Relaxed structures: MgZn7O8

One point defect at a time was put into MgZn7O8: O vacancy (site 3 of 4); O vacancy (site 4 of 4); Zn vacancy (site 1 of 4). The perfect cell has 32 atoms. Its lattice was held, and the atoms relaxed.

A neutral O vacancy (site 3 of 4) in MgZn7O8 (C2), 32-atom cell, relaxed in r2SCAN:
31
Lattice="5.0899 -2.2767 0 1.018 2.2767 8.1442 -5.0899 -6.8301 0" pbc="T T T"
Zn -0.01 -2.255 0.042
O -1.544 -3.419 0.529
O -1.588 -7.895 0.552
Zn 1.989 -4.557 1.029
Zn -3.017 -6.625 1.18
O 0.552 -1.071 1.532
O 0.447 -5.69 1.558
Zn 4.071 -2.255 2.028
Zn -1.215 -4.678 2.055
O 2.557 -3.416 2.544
Zn 1.201 -6.945 2.942
Zn 0.998 -2.302 3.021
O -0.533 -3.463 3.508
O 4.651 -1.114 3.548
Mg -2.025 -2.299 4.051
Mg 3.115 -0.048 4.105
O 1.556 -5.75 4.526
O 1.554 -1.137 4.55
Zn 0.026 -4.601 5.035
Zn 0.029 0.004 5.099
O -1.531 -5.7 5.587
O 3.574 -3.421 5.567
Zn -3.058 -4.551 6.128
Zn 2.041 -2.285 6.103
O 0.503 -3.43 6.573
O 0.485 1.156 6.644
Zn -1.011 -2.266 7.118
Zn 4.047 0.043 7.176
O 2.522 -1.134 7.636
O -2.554 -3.396 7.65
Zn 0.993 -4.535 8.141

A neutral O vacancy (site 3 of 4) in MgZn7O8 (C2), 32-atom cell, relaxed in PBEsol:
31
Lattice="5.0868 -2.2754 -0.0001 1.0172 2.2754 8.1392 -5.0868 -6.8262 0.0001" pbc="T T T"
Zn -0.011 -2.254 0.044
O -1.543 -3.417 0.531
O -1.587 -7.888 0.553
Zn 1.987 -4.555 1.029
Zn -3.016 -6.621 1.176
O 0.553 -1.069 1.532
O 0.446 -5.688 1.558
Zn 4.069 -2.253 2.026
Zn -1.215 -4.676 2.053
O 2.555 -3.411 2.538
Zn 1.203 -6.941 2.938
Zn 0.997 -2.301 3.018
O -0.528 -3.468 3.504
O 4.656 -1.116 3.542
Mg -2.023 -2.298 4.049
Mg 3.111 -0.044 4.094
O 1.551 -5.753 4.524
O 1.548 -1.139 4.547
Zn 0.026 -4.6 5.033
Zn 0.029 0.006 5.097
O -1.531 -5.693 5.587
O 3.573 -3.414 5.57
Zn -3.057 -4.549 6.125
Zn 2.039 -2.282 6.099
O 0.502 -3.428 6.568
O 0.483 1.156 6.643
Zn -1.01 -2.264 7.116
Zn 4.043 0.043 7.172
O -2.552 -3.393 7.646
O 2.519 -1.133 7.633
Zn 0.992 -4.532 8.136

A neutral O vacancy (site 4 of 4) in MgZn7O8 (C2), 32-atom cell, relaxed in r2SCAN:
31
Lattice="5.0899 -2.2767 0 1.018 2.2767 8.1442 -5.0899 -6.8301 0" pbc="T T T"
Zn 0.02 -6.828 0.016
O -1.534 -3.419 0.51
O -1.489 -7.986 0.575
Zn -3.042 -6.829 1
Zn 2.036 -4.547 1.063
O 0.497 -1.119 1.513
O 0.517 -5.733 1.59
Zn -1.025 -4.564 2.037
Zn 4.175 -2.165 2.216
O -2.556 -5.707 2.562
O 2.602 -3.372 2.558
Zn 1.022 -2.282 3.03
Zn 0.859 -7.01 3.103
O -0.504 -3.42 3.566
Mg -2.076 -6.799 4.1
Mg -2.044 -2.296 4.054
O 1.517 -5.744 4.53
O 1.519 -1.121 4.57
Zn -0.043 0.102 4.881
Zn 0.019 -4.575 5.087
O 3.581 -3.378 5.539
O -1.512 -5.717 5.618
Zn -3.06 -4.564 6.099
Zn 2.04 -2.257 6.109
O 0.483 1.113 6.544
O 0.523 -3.423 6.618
Zn -1 -2.236 7.084
Zn 4.09 -0.01 7.183
O -2.523 -3.41 7.606
O 2.536 -1.141 7.663
Zn 0.993 0.02 8.12

A neutral O vacancy (site 4 of 4) in MgZn7O8 (C2), 32-atom cell, relaxed in PBEsol:
31
Lattice="5.0868 -2.2754 -0.0001 1.0172 2.2754 8.1392 -5.0868 -6.8262 0.0001" pbc="T T T"
Zn 0.02 -6.824 0.015
O -1.534 -3.416 0.511
O -1.488 -7.98 0.576
Zn -3.041 -6.824 0.998
Zn 2.034 -4.543 1.062
O 0.496 -1.116 1.511
O 0.517 -5.731 1.589
Zn -1.023 -4.563 2.035
Zn 4.173 -2.163 2.214
O -2.556 -5.702 2.556
O 2.6 -3.365 2.552
Zn 1.022 -2.278 3.027
Zn 0.858 -7.01 3.099
O -0.499 -3.421 3.562
Mg -2.067 -6.801 4.095
Mg -2.044 -2.295 4.052
O 1.509 -5.748 4.526
O 1.515 -1.123 4.568
Zn -0.041 0.1 4.879
Zn 0.019 -4.574 5.085
O 3.58 -3.371 5.54
O -1.51 -5.711 5.62
Zn -3.06 -4.563 6.095
Zn 2.038 -2.255 6.106
O 0.481 1.112 6.54
O 0.523 -3.42 6.614
Zn -0.999 -2.234 7.081
Zn 4.086 -0.009 7.18
O -2.522 -3.407 7.6
O 2.533 -1.14 7.659
Zn 0.991 0.02 8.116

A neutral Zn vacancy (site 1 of 4) in MgZn7O8 (C2), 32-atom cell, spin-polarized, relaxed in r2SCAN:
31
Lattice="5.0899 -2.2767 0 1.018 2.2767 8.1442 -5.0899 -6.8301 0" pbc="T T T"
Zn 0.01 -2.255 0.005
O -1.53 -7.963 0.515
O -1.515 -3.413 0.524
Zn -3.06 -6.812 0.991
Zn 2.029 -4.561 1.031
O 0.489 -5.698 1.509
O 0.529 -1.144 1.54
Zn 4.083 -2.28 2.025
Zn -1.025 -4.558 2.051
O 2.567 -3.417 2.537
O -2.548 -5.702 2.557
Zn 1.012 -6.844 3.065
Zn 1.031 -2.301 3.062
O -0.514 -3.408 3.563
O 4.567 -1.148 3.554
Mg -2.03 -2.281 4.081
Mg 3.038 -0.004 4.077
O 1.468 -5.58 4.4
O 1.524 -1.141 4.584
Zn 0.012 -4.577 5.093
Zn 0.011 0.016 5.094
O -1.369 -5.799 5.57
O 3.556 -3.411 5.589
Zn 2.043 -2.269 6.119
O 0.503 -3.397 6.608
O 0.356 1.02 6.684
Zn -1.028 -2.263 7.115
Zn 4.084 0.01 7.126
O 2.537 -1.133 7.658
O -2.497 -3.293 7.765
Zn 1.011 -4.568 8.108

A neutral Zn vacancy (site 1 of 4) in MgZn7O8 (C2), 32-atom cell, spin-polarized, relaxed in PBEsol:
31
Lattice="5.0868 -2.2754 -0.0001 1.0172 2.2754 8.1392 -5.0868 -6.8262 0.0001" pbc="T T T"
Zn 0.008 -2.254 0.001
O -1.528 -7.959 0.513
O -1.513 -3.411 0.53
Zn -3.057 -6.805 0.984
Zn 2.028 -4.56 1.028
O 0.487 -5.693 1.504
O 0.532 -1.143 1.536
Zn 4.084 -2.279 2.02
Zn -1.024 -4.557 2.053
O 2.566 -3.41 2.528
O -2.547 -5.698 2.551
Zn 1.012 -6.838 3.062
Zn 1.03 -2.301 3.059
O 4.572 -1.156 3.549
O -0.507 -3.409 3.559
Mg -2.027 -2.28 4.08
Mg 3.04 0.001 4.085
O 1.464 -5.576 4.392
O 1.517 -1.147 4.583
Zn 0.003 -4.588 5.093
Zn 0.014 0.021 5.1
O -1.385 -5.782 5.574
O 3.554 -3.406 5.596
Zn 2.039 -2.269 6.118
O 0.501 -3.396 6.605
O 0.36 1.024 6.683
Zn -1.03 -2.265 7.118
Zn 4.081 0.014 7.107
O 2.535 -1.132 7.654
O -2.496 -3.294 7.758
Zn 1.014 -4.569 8.101
